Relaxed structures: HgZnSe2

In HgZnSe2, every Hg atom was replaced by Be or Pb. Each began in the structure of HgZnSe2, and the atoms and the lattice relaxed within its symmetry.

BeZnSe2 (Pmn21), relaxed in r2SCAN:
{"group": "Pmn2_1", "cell": {"a": 3.817, "b": 7.678, "c": 5.41}, "sites": [["Be", "2a", 0, 0.1157, 0.0009], ["Se", "2a", 0, 0.3602, 0.2222], ["Se", "2a", 0, 0.8916, 0.2684], ["Zn", "2a", 0, 0.6361, 0.9979]]}

BeZnSe2 (Pmn21), relaxed in PBEsol:
{"group": "Pmn2_1", "cell": {"a": 3.793, "b": 7.628, "c": 5.377}, "sites": [["Be", "2a", 0, 0.1154, 0.0002], ["Se", "2a", 0, 0.36, 0.2216], ["Se", "2a", 0, 0.8922, 0.2693], ["Zn", "2a", 0, 0.6366, 0.9983]]}

PbZnSe2 (Pmn21), relaxed in PBEsol:
{"group": "Pmn2_1", "cell": {"a": 4.144, "b": 10.481, "c": 4.911}, "sites": [["Pb", "2a", 0, 0.1448, 0.0694], ["Se", "2a", 0, 0.4048, 0.2427], ["Se", "2a", 0, 0.831, 0.1714], ["Zn", "2a", 0, 0.609, 0.0059]]}

PbZnSe2 (Pmn21), held on the lattice of HgZnSe2, relaxed in r2SCAN:
{"group": "Pmn2_1", "cell": {"a": 4.16, "b": 8.397, "c": 5.919}, "sites": [["Pb", "2a", 0, 0.2042, 0.9549], ["Se", "2a", 0, 0.461, 0.3614], ["Se", "2a", 0, 0.8976, 0.1552], ["Zn", "2a", 0, 0.6268, 0.0179]]}

PbZnSe2 (Pmn21), held on the lattice of HgZnSe2, relaxed in PBEsol:
{"group": "Pmn2_1", "cell": {"a": 4.133, "b": 8.333, "c": 5.887}, "sites": [["Pb", "2a", 0, 0.2112, 0.9545], ["Se", "2a", 0, 0.4666, 0.3629], ["Se", "2a", 0, 0.9016, 0.1588], ["Zn", "2a", 0, 0.6324, 0.0132]]}
